Relaxed structures: Hf2SnS4Se2

One point defect at a time was put into Hf2SnS4Se2: S vacancy (site 3 of 4); Se-on-S antisite (site 4 of 4); Sn-on-Hf antisite (next to 3 S and 3 Se). The perfect cell has 36 atoms. Its lattice was held, and the atoms relaxed.

A neutral S vacancy (site 3 of 4) in Hf2SnS4Se2 (P3m1), 36-atom cell, relaxed in r2SCAN+D3(BJ):
35
Lattice="7.3726 0 0 -3.6863 6.3849 0 0 0 18.0601" pbc="T T T"
Sn 1.901 3.404 0.154
Sn 0.212 6.329 0.154
Se 0.071 2.151 1.44
Se -1.788 5.371 1.44
Se 2.254 5.558 1.501
Se 3.741 2.16 1.6
S 1.863 1.076 4.632
S 5.555 1.079 4.633
S 0.024 4.27 4.628
S 3.712 4.271 4.633
Hf 0.023 0.013 6.049
Hf 3.708 0.011 6.042
Hf -1.819 3.206 6.046
Hf 1.864 3.205 6.042
S 0.023 2.142 7.455
S 3.708 2.141 7.452
S -1.82 5.333 7.455
S 1.864 5.333 7.454
Se 1.757 1.014 10.529
Se 5.45 1.02 10.534
Se -0.089 4.205 10.532
Se 3.609 4.21 10.534
Hf 1.759 3.145 12.133
Hf 5.442 3.142 12.148
Hf -0.083 6.336 12.133
Hf 3.601 6.336 12.141
S -0.081 2.079 13.538
S 3.594 2.075 13.51
S -1.926 5.275 13.538
S 1.76 5.272 13.517
S 5.233 1.076 16.466
S 3.549 3.993 16.466
S 0.053 4.287 16.557
Sn 0.239 0.138 17.39
Sn -1.823 3.204 17.934

A neutral S vacancy (site 3 of 4) in Hf2SnS4Se2 (P3m1), 36-atom cell, relaxed in rVV10:
35
Lattice="7.4779 0 0 -3.7389 6.476 0 0 0 17.9576" pbc="T T T"
Sn 1.943 3.457 0.18
Sn 0.227 6.429 0.18
Se 0.08 2.151 1.456
Se -1.836 5.47 1.456
Se 2.312 5.652 1.546
Se 3.819 2.205 1.663
S 1.892 1.092 4.589
S 5.638 1.096 4.592
S 0.027 4.333 4.583
S 3.769 4.335 4.592
Hf 0.027 0.015 6.021
Hf 3.764 0.012 6.009
Hf -1.841 3.254 6.015
Hf 1.892 3.253 6.009
S 0.026 2.175 7.437
S 3.763 2.173 7.432
S -1.842 5.411 7.437
S 1.893 5.41 7.435
Se 1.774 1.024 10.437
Se 5.524 1.032 10.443
Se -0.098 4.261 10.441
Se 3.656 4.267 10.443
Hf 1.777 3.186 12.07
Hf 5.512 3.182 12.087
Hf -0.091 6.422 12.07
Hf 3.646 6.422 12.08
S -0.088 2.105 13.488
S 3.637 2.099 13.451
S -1.96 5.347 13.488
S 1.778 5.344 13.46
S 5.283 1.093 16.318
S 3.588 4.028 16.318
S 0.062 4.353 16.419
Sn 0.241 0.139 17.19
Sn -1.834 3.258 17.819

A neutral Se-on-S antisite (site 4 of 4) in Hf2SnS4Se2 (P3m1), 36-atom cell, relaxed in r2SCAN+D3(BJ):
{"group": "P3m1", "cell": {"a": 7.373, "c": 18.06}, "sites": [["Hf", "1b", "1/3", "2/3", 0.3344], ["Hf", "1b", "1/3", "2/3", 0.6703], ["Hf", "3d", 0.3333, 0.1667, 0.3345], ["Hf", "3d", 0.3357, 0.1679, 0.6694], ["S", "1a", 0, 0, 0.4124], ["S", "1c", "2/3", "1/3", 0.2563], ["S", "1c", "2/3", "1/3", 0.9151], ["S", "3d", 0.0001, 0.5, 0.4124], ["S", "3d", 0.1667, 0.3333, 0.2562], ["S", "3d", 0.1674, 0.3348, 0.9157], ["S", "3d", 0.5, 0, 0.7465], ["Se", "1a", 0, 0, 0.0852], ["Se", "1a", 0, 0, 0.7564], ["Se", "1c", "2/3", "1/3", 0.5803], ["Se", "3d", 0.1663, 0.3327, 0.5812], ["Se", "3d", 0.5005, 0.0009, 0.0856], ["Sn", "1b", "1/3", "2/3", 0.9971], ["Sn", "3d", 0.3335, 0.1667, 0.9961]]}

A neutral Se-on-S antisite (site 4 of 4) in Hf2SnS4Se2 (P3m1), 36-atom cell, relaxed in rVV10:
{"group": "P3m1", "cell": {"a": 7.478, "c": 17.958}, "sites": [["Hf", "1b", "1/3", "2/3", 0.3346], ["Hf", "1b", "1/3", "2/3", 0.6709], ["Hf", "3d", 0.3333, 0.1666, 0.3346], ["Hf", "3d", 0.3359, 0.168, 0.6697], ["S", "1a", 0, 0, 0.4136], ["S", "1c", "2/3", "1/3", 0.2554], ["S", "1c", "2/3", "1/3", 0.912], ["S", "3d", 0.0001, 0.5001, 0.4136], ["S", "3d", 0.1667, 0.3333, 0.2552], ["S", "3d", 0.1678, 0.3355, 0.9127], ["S", "3d", 0.5, 0, 0.7478], ["Se", "1a", 0, 0, 0.0878], ["Se", "1a", 0, 0, 0.7586], ["Se", "1c", "2/3", "1/3", 0.5785], ["Se", "3d", 0.1663, 0.3327, 0.5795], ["Se", "3d", 0.5008, 0.0015, 0.0884], ["Sn", "1b", "1/3", "2/3", 0.9971], ["Sn", "3d", 0.3335, 0.1668, 0.9956]]}

A neutral Sn-on-Hf antisite (next to 3 S and 3 Se) in Hf2SnS4Se2 (P3m1), 36-atom cell, relaxed in r2SCAN+D3(BJ):
{"group": "P3m1", "cell": {"a": 7.373, "c": 18.06}, "sites": [["Hf", "1a", 0, 0, 0.3343], ["Hf", "3d", 0.0002, 0.5001, 0.334], ["Hf", "3d", 0.0025, 0.5013, 0.6757], ["S", "1b", "1/3", "2/3", 0.2558], ["S", "1b", "1/3", "2/3", 0.9147], ["S", "1c", "2/3", "1/3", 0.4119], ["S", "1c", "2/3", "1/3", 0.7513], ["S", "3d", 0.1628, 0.3256, 0.7481], ["S", "3d", 0.1668, 0.3337, 0.4122], ["S", "3d", 0.3331, 0.1666, 0.256], ["S", "3d", 0.3333, 0.1666, 0.915], ["Se", "1b", "1/3", "2/3", 0.5858], ["Se", "1c", "2/3", "1/3", 0.085], ["Se", "3d", 0.1668, 0.3335, 0.0849], ["Se", "3d", 0.3494, 0.1747, 0.5807], ["Sn", "1a", 0, 0, 0.6582], ["Sn", "1a", 0, 0, 0.9958], ["Sn", "3d", 0.5001, 0.0002, 0.9958]]}

A neutral Sn-on-Hf antisite (next to 3 S and 3 Se) in Hf2SnS4Se2 (P3m1), 36-atom cell, relaxed in rVV10:
{"group": "P3m1", "cell": {"a": 7.478, "c": 17.958}, "sites": [["Hf", "1a", 0, 0, 0.3344], ["Hf", "3d", 0.0004, 0.5002, 0.3338], ["Hf", "3d", 0.0042, 0.5021, 0.6784], ["S", "1b", "1/3", "2/3", 0.2544], ["S", "1b", "1/3", "2/3", 0.9119], ["S", "1c", "2/3", "1/3", 0.4123], ["S", "1c", "2/3", "1/3", 0.7541], ["S", "3d", 0.1627, 0.3255, 0.7496], ["S", "3d", 0.167, 0.3339, 0.4132], ["S", "3d", 0.3327, 0.1664, 0.2547], ["S", "3d", 0.3329, 0.1665, 0.9123], ["Se", "1b", "1/3", "2/3", 0.5849], ["Se", "1c", "2/3", "1/3", 0.0879], ["Se", "3d", 0.1668, 0.3337, 0.0878], ["Se", "3d", 0.3594, 0.1797, 0.5786], ["Sn", "1a", 0, 0, 0.6523], ["Sn", "1a", 0, 0, 0.9957], ["Sn", "3d", 0.5001, 0.0002, 0.9955]]}
